Relaxed structures: Mn

The amount of Mo in Mn was varied, by putting it in place of one Mn atom in cells of 27, 16 and 8 atoms. In each cell the atoms and the lattice relaxed.

Mo substituting for Mn in Mn (Fm-3m), 6.25% Mo, spin-polarized, relaxed in PBE (GPAW) (doubtful):
{"group": "Im-3m", "cell": {"a": 7.139}, "sites": [["Mn", "6b", 0, 0, 0.5], ["Mn", "24h", 0, 0.2552, 0.2552], ["Mo", "2a", 0, 0, 0]]}

Mo substituting for Mn in Mn (Fm-3m), 12.5% Mo, spin-polarized, relaxed in PBE (GPAW) (doubtful):
{"group": "Fm-3m", "cell": {"a": 7.218}, "sites": [["Mn", "4b", 0, 0, 0.5], ["Mn", "24d", 0, 0.25, 0.25], ["Mo", "4a", 0, 0, 0]]}
